Relaxed structures: Mg5ZnO6

In Mg5ZnO6, every Zn atom was replaced by Cu, Cd, Sn or Hg. Each began in the structure of Mg5ZnO6, and the atoms and the lattice relaxed within its symmetry.

Mg5CuO6 (C2/m), spin-polarized, unstable to distortion according to a learned potential, relaxed in PBE (VASP):
{"group": "C2/m", "cell": {"a": 15.49, "b": 3.035, "c": 5.167, "beta": 107.8}, "sites": [["Cu", "2d", 0, 0.5, 0.5], ["Mg", "2a", 0, 0, 0], ["Mg", "4i", 0.1656, 0, 0.5066], ["Mg", "4i", 0.168, 0.5, 0.0048], ["O", "4i", 0.0815, 0.5, 0.259], ["O", "4i", 0.089, 0, 0.7733], ["O", "4i", 0.2493, 0, 0.2524]]}

Mg5HgO6 (C2/m), relaxed in PBE (VASP):
{"group": "C2/m", "cell": {"a": 16.17, "b": 3.086, "c": 5.381, "beta": 109.04}, "sites": [["Hg", "2d", 0, 0.5, 0.5], ["Mg", "2a", 0, 0, 0], ["Mg", "4i", 0.1691, 0, 0.5031], ["Mg", "4i", 0.1719, 0.5, 0.0099], ["O", "4i", 0.0879, 0.5, 0.236], ["O", "4i", 0.099, 0, 0.7912], ["O", "4i", 0.2483, 0.5, 0.7416]]}

Mg5CdO6 (C2/m), held on the lattice of Mg5ZnO6, relaxed in PBE (VASP):
{"group": "C2/m", "cell": {"a": 15.657, "b": 3.016, "c": 5.219, "beta": 109.46}, "sites": [["Cd", "2d", 0, 0.5, 0.5], ["Mg", "2a", 0, 0, 0], ["Mg", "4i", 0.1684, 0, 0.4997], ["Mg", "4i", 0.171, 0.5, 0.007], ["O", "4i", 0.0875, 0.5, 0.2375], ["O", "4i", 0.0945, 0, 0.7791], ["O", "4i", 0.2483, 0.5, 0.7439]]}
